Relaxed structures: TiCo2Ni

In TiCo2Ni, every Ti atom was replaced by Al, Nb, Ta or W. Each began in the structure of TiCo2Ni, and the atoms and the lattice relaxed within its symmetry.

TiCo2Ni (P4/mmm), spin-polarized, relaxed in r2SCAN+rVV10 (our DFT code) (doubtful):
{"group": "P4/mmm", "cell": {"a": 3.531, "c": 3.67}, "sites": [["Co", "2e", 0, 0.5, 0.5], ["Ni", "1c", 0.5, 0.5, 0], ["Ti", "1a", 0, 0, 0]]}

TiCo2Ni (P4/mmm), spin-polarized, relaxed in r2SCAN-L (VASP):
{"group": "P4/mmm", "cell": {"a": 3.572, "c": 3.621}, "sites": [["Co", "2e", 0, 0.5, 0.5], ["Ni", "1c", 0.5, 0.5, 0], ["Ti", "1a", 0, 0, 0]]}

TiCo2Ni (P4/mmm), spin-polarized, relaxed in AM05 (SIESTA):
{"group": "P4/mmm", "cell": {"a": 3.535, "c": 3.521}, "sites": [["Co", "2e", 0, 0.5, 0.5], ["Ni", "1c", 0.5, 0.5, 0], ["Ti", "1a", 0, 0, 0]]}

AlCo2Ni (P4/mmm), spin-polarized, relaxed in r2SCAN+rVV10 (our DFT code):
{"group": "P4/mmm", "cell": {"a": 3.42, "c": 3.816}, "sites": [["Al", "1a", 0, 0, 0], ["Co", "2e", 0, 0.5, 0.5], ["Ni", "1c", 0.5, 0.5, 0]]}

AlCo2Ni (P4/mmm), spin-polarized, relaxed in r2SCAN-L (VASP):
{"group": "P4/mmm", "cell": {"a": 3.451, "c": 3.781}, "sites": [["Al", "1a", 0, 0, 0], ["Co", "2e", 0, 0.5, 0.5], ["Ni", "1c", 0.5, 0.5, 0]]}

NbCo2Ni (P4/mmm), spin-polarized, relaxed in r2SCAN+rVV10 (our DFT code):
{"group": "P4/mmm", "cell": {"a": 3.651, "c": 3.532}, "sites": [["Co", "2e", 0, 0.5, 0.5], ["Nb", "1a", 0, 0, 0], ["Ni", "1c", 0.5, 0.5, 0]]}

NbCo2Ni (P4/mmm), spin-polarized, relaxed in r2SCAN-L (VASP):
{"group": "P4/mmm", "cell": {"a": 3.682, "c": 3.545}, "sites": [["Co", "2e", 0, 0.5, 0.5], ["Nb", "1a", 0, 0, 0], ["Ni", "1c", 0.5, 0.5, 0]]}

TaCo2Ni (P4/mmm), spin-polarized, relaxed in r2SCAN+rVV10 (our DFT code):
{"group": "P4/mmm", "cell": {"a": 3.647, "c": 3.528}, "sites": [["Co", "2e", 0, 0.5, 0.5], ["Ni", "1c", 0.5, 0.5, 0], ["Ta", "1a", 0, 0, 0]]}

WCo2Ni (P4/mmm), relaxed in r2SCAN-L (VASP):
{"group": "P4/mmm", "cell": {"a": 3.642, "c": 3.486}, "sites": [["Co", "2e", 0, 0.5, 0.5], ["Ni", "1c", 0.5, 0.5, 0], ["W", "1a", 0, 0, 0]]}

WCo2Ni (P4/mmm), relaxed in AM05 (SIESTA):
{"group": "P4/mmm", "cell": {"a": 3.605, "c": 3.452}, "sites": [["Co", "2e", 0, 0.5, 0.5], ["Ni", "1c", 0.5, 0.5, 0], ["W", "1a", 0, 0, 0]]}

WCo2Ni (P4/mmm), held on the lattice of TiCo2Ni, spin-polarized, relaxed in r2SCAN (our DFT code):
{"group": "P4/mmm", "cell": {"a": 3.541, "c": 3.688}, "sites": [["Co", "2e", 0, 0.5, 0.5], ["Ni", "1c", 0.5, 0.5, 0], ["W", "1a", 0, 0, 0]]}

WCo2Ni (P4/mmm), held on the lattice of TiCo2Ni, spin-polarized, relaxed in PBEsol (our DFT code):
{"group": "P4/mmm", "cell": {"a": 3.552, "c": 3.545}, "sites": [["Co", "2e", 0, 0.5, 0.5], ["Ni", "1c", 0.5, 0.5, 0], ["W", "1a", 0, 0, 0]]}

WCo2Ni (P4/mmm), held on the lattice of TiCo2Ni, spin-polarized, relaxed in r2SCAN-L (VASP):
{"group": "P4/mmm", "cell": {"a": 3.572, "c": 3.623}, "sites": [["Co", "2e", 0, 0.5, 0.5], ["Ni", "1c", 0.5, 0.5, 0], ["W", "1a", 0, 0, 0]]}
